Relaxed structures: FeCo2Ni

Biaxial strain was applied to FeCo2Ni in the (001) plane. Positive strain is tensile. The atoms and the rest of the lattice relaxed, so that the only stress is the imposed one.

FeCo2Ni (P4/mmm), +1.2% biaxial strain in the (001) plane, spin-polarized, relaxed in PBEsol (VASP):
{"group": "P4/mmm", "cell": {"a": 2.474, "c": 6.978}, "sites": [["Co", "2h", 0.5, 0.5, 0.2537], ["Fe", "1a", 0, 0, 0], ["Ni", "1b", 0, 0, 0.5]]}

FeCo2Ni (P4/mmm), +2.4% biaxial strain in the (001) plane, spin-polarized, relaxed in PBEsol (VASP):
{"group": "P4/mmm", "cell": {"a": 2.503, "c": 6.874}, "sites": [["Co", "2h", 0.5, 0.5, 0.2534], ["Fe", "1a", 0, 0, 0], ["Ni", "1b", 0, 0, 0.5]]}

FeCo2Ni (P4/mmm), +3.6% biaxial strain in the (001) plane, spin-polarized, relaxed in PBEsol (VASP):
{"group": "P4/mmm", "cell": {"a": 2.532, "c": 6.759}, "sites": [["Co", "2h", 0.5, 0.5, 0.2526], ["Fe", "1a", 0, 0, 0], ["Ni", "1b", 0, 0, 0.5]]}

FeCo2Ni (P4/mmm), +3.6% biaxial strain in the (001) plane, other dimensions held, spin-polarized, relaxed in PBEsol (VASP):
{"group": "P4/mmm", "cell": {"a": 2.532, "c": 7.076}, "sites": [["Co", "2h", 0.5, 0.5, 0.2542], ["Fe", "1a", 0, 0, 0], ["Ni", "1b", 0, 0, 0.5]]}
